Relaxed structures: VB

A uniaxial stress strained VB along [110]. Positive strain is tensile. The atoms and the rest of the lattice relaxed, so that the only stress is the imposed one.

VB (Fm-3m), -0.75% uniaxial strain along [110], relaxed in LDA (Quantum ESPRESSO):
{"group": "Immm", "cell": {"a": 2.955, "b": 2.988, "c": 4.213}, "sites": [["B", "2c", 0, 0, 0.5], ["V", "2a", 0, 0, 0]]}

VB (Fm-3m), -1.5% uniaxial strain along [110], relaxed in LDA (Quantum ESPRESSO):
{"group": "Immm", "cell": {"a": 2.933, "b": 2.999, "c": 4.215}, "sites": [["B", "2c", 0, 0, 0.5], ["V", "2a", 0, 0, 0]]}

VB (Fm-3m), -2.25% uniaxial strain along [110], relaxed in LDA (Quantum ESPRESSO):
{"group": "Immm", "cell": {"a": 2.91, "b": 3.012, "c": 4.217}, "sites": [["B", "2c", 0, 0, 0.5], ["V", "2a", 0, 0, 0]]}

VB (Fm-3m), -2.25% uniaxial strain along [110], other dimensions held, relaxed in LDA (Quantum ESPRESSO):
{"group": "Immm", "cell": {"a": 2.91, "b": 2.977, "c": 4.211}, "sites": [["B", "2c", 0, 0, 0.5], ["V", "2a", 0, 0, 0]]}
